Relaxed structures: Mg2Au4AgAl

One point defect at a time was put into Mg2Au4AgAl: Mg vacancy; Mg-on-Al antisite. The perfect cell has 32 atoms. Its lattice was held, and the atoms relaxed.

Mg2Au4AgAl (R-3m), relaxed in PBEsol:
{"group": "R-3m", "cell": {"a": 4.549, "c": 22.397}, "sites": [["Ag", "3a", 0, 0, 0], ["Al", "3b", 0, 0, 0.5], ["Au", "6c", 0, 0, 0.1313], ["Au", "6c", 0, 0, 0.3828], ["Mg", "6c", 0, 0, 0.2558]]}

A neutral Mg vacancy in Mg2Au4AgAl (R-3m), 32-atom cell, relaxed in r2SCAN (doubtful: the result may have an error that comes from the set-up or the analysis):
{"group": "R3m", "cell": {"a": 9.146, "c": 22.573}, "sites": [["Ag", "3a", 0, 0, 0.4957], ["Ag", "9b", 0.1759, 0.3517, 0.8358], ["Al", "3a", 0, 0, 0.9913], ["Al", "9b", 0.1674, 0.3349, 0.3356], ["Au", "3a", 0, 0, 0.1062], ["Au", "3a", 0, 0, 0.3658], ["Au", "3a", 0, 0, 0.6307], ["Au", "3a", 0, 0, 0.87], ["Au", "9b", 0.0002, 0.5001, 0.3692], ["Au", "9b", 0.1667, 0.3335, 0.9685], ["Au", "9b", 0.1703, 0.3406, 0.2206], ["Au", "9b", 0.1946, 0.3893, 0.4471], ["Mg", "3a", 0, 0, 0.2421], ["Mg", "9b", 0.1708, 0.3416, 0.5769], ["Mg", "9b", 0.175, 0.35, 0.0939]]}

A neutral Mg vacancy in Mg2Au4AgAl (R-3m), 32-atom cell, relaxed in PBEsol (doubtful: the result may have an error that comes from the set-up or the analysis):
{"group": "R3m", "cell": {"a": 9.098, "c": 22.397}, "sites": [["Ag", "3a", 0, 0, 0.4967], ["Ag", "9b", 0.176, 0.352, 0.8362], ["Al", "3a", 0, 0, 0.9918], ["Al", "9b", 0.167, 0.3341, 0.3357], ["Au", "3a", 0, 0, 0.1072], ["Au", "3a", 0, 0, 0.3667], ["Au", "3a", 0, 0, 0.6303], ["Au", "3a", 0, 0, 0.8719], ["Au", "9b", 0.167, 0.3341, 0.9682], ["Au", "9b", 0.168, 0.336, 0.7025], ["Au", "9b", 0.1697, 0.3395, 0.2208], ["Au", "9b", 0.2024, 0.4047, 0.4458], ["Mg", "3a", 0, 0, 0.2415], ["Mg", "9b", 0.17, 0.34, 0.5751], ["Mg", "9b", 0.1761, 0.3523, 0.0952]]}

A neutral Mg-on-Al antisite in Mg2Au4AgAl (R-3m), 32-atom cell, relaxed in r2SCAN:
{"group": "R-3m", "cell": {"a": 9.146, "c": 22.573}, "sites": [["Ag", "3b", 0, 0, 0.5], ["Ag", "9d", 0, 0.5, 0.5], ["Al", "9e", 0, 0.5, 0], ["Au", "6c", 0, 0, 0.1211], ["Au", "6c", 0, 0, 0.3693], ["Au", "18h", 0.0012, 0.5006, 0.117], ["Au", "18h", 0.0065, 0.5033, 0.3688], ["Mg", "3a", 0, 0, 0], ["Mg", "6c", 0, 0, 0.2454], ["Mg", "18h", 0.0028, 0.5014, 0.7547]]}

A neutral Mg-on-Al antisite in Mg2Au4AgAl (R-3m), 32-atom cell, relaxed in PBEsol:
{"group": "R-3m", "cell": {"a": 9.098, "c": 22.397}, "sites": [["Ag", "3b", 0, 0, 0.5], ["Ag", "9d", 0, 0.5, 0.5], ["Al", "9e", 0, 0.5, 0], ["Au", "6c", 0, 0, 0.1215], ["Au", "6c", 0, 0, 0.3699], ["Au", "18h", 0.0011, 0.5006, 0.1175], ["Au", "18h", 0.0068, 0.5034, 0.3694], ["Mg", "3a", 0, 0, 0], ["Mg", "6c", 0, 0, 0.245], ["Mg", "18h", 0.0029, 0.5015, 0.7552]]}
